Relaxed structures: Ti2Ru2CN

In Ti2Ru2CN, every Ti atom was replaced by Nb, Mo or W. Each began in the structure of Ti2Ru2CN, and the atoms and the lattice relaxed within its symmetry.

Ti2Ru2CN (Imm2), relaxed in PBEsol:
{"group": "Imm2", "cell": {"a": 4.101, "b": 4.191, "c": 8.097}, "sites": [["C", "2b", 0, 0.5, 0.2426], ["N", "2a", 0, 0, 0.0033], ["Ru", "2a", 0, 0, 0.7591], ["Ru", "2b", 0, 0.5, 0.9991], ["Ti", "2a", 0, 0, 0.2488], ["Ti", "2b", 0, 0.5, 0.4971]]}

Nb2Ru2CN (Imm2), relaxed in PBEsol:
{"group": "Imm2", "cell": {"a": 4.228, "b": 4.314, "c": 8.072}, "sites": [["C", "2b", 0, 0.5, 0.2455], ["N", "2a", 0, 0, 0.0021], ["Nb", "2a", 0, 0, 0.2544], ["Nb", "2b", 0, 0.5, 0.5014], ["Ru", "2a", 0, 0, 0.7499], ["Ru", "2b", 0, 0.5, 0.9966]]}

Mo2Ru2CN (Imm2), relaxed in PBEsol:
{"group": "Imm2", "cell": {"a": 3.997, "b": 4.136, "c": 8.452}, "sites": [["C", "2b", 0, 0.5, 0.2278], ["Mo", "2a", 0, 0, 0.2751], ["Mo", "2b", 0, 0.5, 0.4864], ["N", "2a", 0, 0, 0.0344], ["Ru", "2a", 0, 0, 0.7484], ["Ru", "2b", 0, 0.5, 0.9779]]}

W2Ru2CN (Imm2), relaxed in PBEsol:
{"group": "Imm2", "cell": {"a": 3.987, "b": 4.149, "c": 8.546}, "sites": [["C", "2b", 0, 0.5, 0.2299], ["N", "2a", 0, 0, 0.0393], ["Ru", "2a", 0, 0, 0.7398], ["Ru", "2b", 0, 0.5, 0.9775], ["W", "2a", 0, 0, 0.2775], ["W", "2b", 0, 0.5, 0.4861]]}

W2Ru2CN (Imm2), held on the lattice of Ti2Ru2CN, relaxed in r2SCAN:
{"group": "Imm2", "cell": {"a": 4.128, "b": 4.23, "c": 8.119}, "sites": [["C", "2b", 0, 0.5, 0.2353], ["N", "2a", 0, 0, 0.0295], ["Ru", "2a", 0, 0, 0.7331], ["Ru", "2b", 0, 0.5, 0.9775], ["W", "2a", 0, 0, 0.2798], ["W", "2b", 0, 0.5, 0.4949]]}

W2Ru2CN (Imm2), held on the lattice of Ti2Ru2CN, relaxed in PBEsol:
{"group": "Imm2", "cell": {"a": 4.101, "b": 4.191, "c": 8.098}, "sites": [["C", "2b", 0, 0.5, 0.2331], ["N", "2a", 0, 0, 0.0276], ["Ru", "2a", 0, 0, 0.7393], ["Ru", "2b", 0, 0.5, 0.9775], ["W", "2a", 0, 0, 0.2777], ["W", "2b", 0, 0.5, 0.4948]]}
